LiCo2 (P63/mmc)

The starting structure is that of MgCo2 (P6_3/mmc), with Mg replaced by Li.

Method
The geometry is from PBEsol (our DFT code, 420 eV cutoff) under symmetry constraints. Single-point runs followed with r2SCAN (our DFT code). Values from the machine-learned potential MACE-MPA-0 and PBE (VASP) follow a separate relaxation.

Computing times, on virtual CPUs of a shared Intel Xeon (Granite Rapids) server
Method | k-points | One run
PBEsol (our DFT code) | 8×8×5 | 90 s on 2 CPUs
PBE (VASP) | 8×8×5 | not given
r2SCAN (our DFT code) | 8×8×5 | 4.7 min on 1 CPU
MACE-MPA-0 | n/a | under 1 s on 1 CPU
One run is the wall time to compute the 12-atom cell from scratch, at fixed geometry with those k-points, plus any analysis of its bands, orbitals and charges, which differs between methods.

The density of states is a broadened average over interpolated bands, and can be 20% or more from the value at the Fermi level itself. Bulk LiCo2 was computed with parallel spins. At its relaxed geometry under PBEsol, the lower of two antiparallel starts ends about 25 meV per magnetic atom higher, and no other order was tried.

Structure
The crystal is hexagonal (P63/mmc). Its primitive cell in fractional coordinates:
a, b, c = 4.67, 4.67, 7.545 Å; α, β, γ = 90°, 90°, 120°
Li 0.3333 0.6667 0.065
Li 0.3333 0.6667 0.435
Li 0.6667 0.3333 0.565
Li 0.6667 0.3333 0.935
Co 0 0 0
Co 0.3422 0.1711 0.25
Co 0.8289 0.1711 0.25
Co 0.8289 0.6578 0.25
Co 0 0 0.5
Co 0.1711 0.3422 0.75
Co 0.1711 0.8289 0.75
Co 0.6578 0.8289 0.75

Properties
Property | PBEsol | MACE-MPA-0 | r2SCAN | PBE
Formation energy (eV/atom) | 0.209 | 0.163 | n/a | 0.152
Bulk modulus (GPa) | 117 | 97 | n/a | n/a
Density of states within 0.4 eV of E_F (states/eV per atom) | 0.99 | n/a | 0.67 | 0.99
Shear modulus (GPa) | 57 | 47 | n/a | n/a

Stability
At 0 K, PBEsol finds no imaginary vibration at the zone centre. In PBEsol it is unstable against its elements.